Relaxed structures: Ga3P2As

In Ga3P2As, every P atom was replaced by N or Sb. Each began in the structure of Ga3P2As, and the atoms and the lattice relaxed within its symmetry.

Ga3P2As (I-4m2), relaxed in PBE (GPAW):
{"group": "I-4m2", "cell": {"a": 3.975, "c": 16.83}, "sites": [["As", "2d", 0, 0.5, 0.75], ["Ga", "2b", 0, 0, 0.5], ["Ga", "4e", 0, 0, 0.1628], ["P", "4f", 0, 0.5, 0.0814]]}

Ga3N2As (I-4m2), relaxed in PBEsol (VASP):
{"group": "I-4m2", "cell": {"a": 3.464, "c": 14.546}, "sites": [["As", "2d", 0, 0.5, 0.75], ["Ga", "2b", 0, 0, 0.5], ["Ga", "4e", 0, 0, 0.1406], ["N", "4f", 0, 0.5, 0.0689]]}

Ga3Sb2As (I-4m2), relaxed in PBEsol (VASP):
{"group": "I-4m2", "cell": {"a": 4.229, "c": 17.839}, "sites": [["As", "2d", 0, 0.5, 0.75], ["Ga", "2b", 0, 0, 0.5], ["Ga", "4e", 0, 0, 0.1743], ["Sb", "4f", 0, 0.5, 0.087]]}

Ga3Sb2As (I-4m2), relaxed in PBE (GPAW):
{"group": "I-4m2", "cell": {"a": 4.297, "c": 18.136}, "sites": [["As", "2d", 0, 0.5, 0.75], ["Ga", "2b", 0, 0, 0.5], ["Ga", "4e", 0, 0, 0.1738], ["Sb", "4f", 0, 0.5, 0.0868]]}
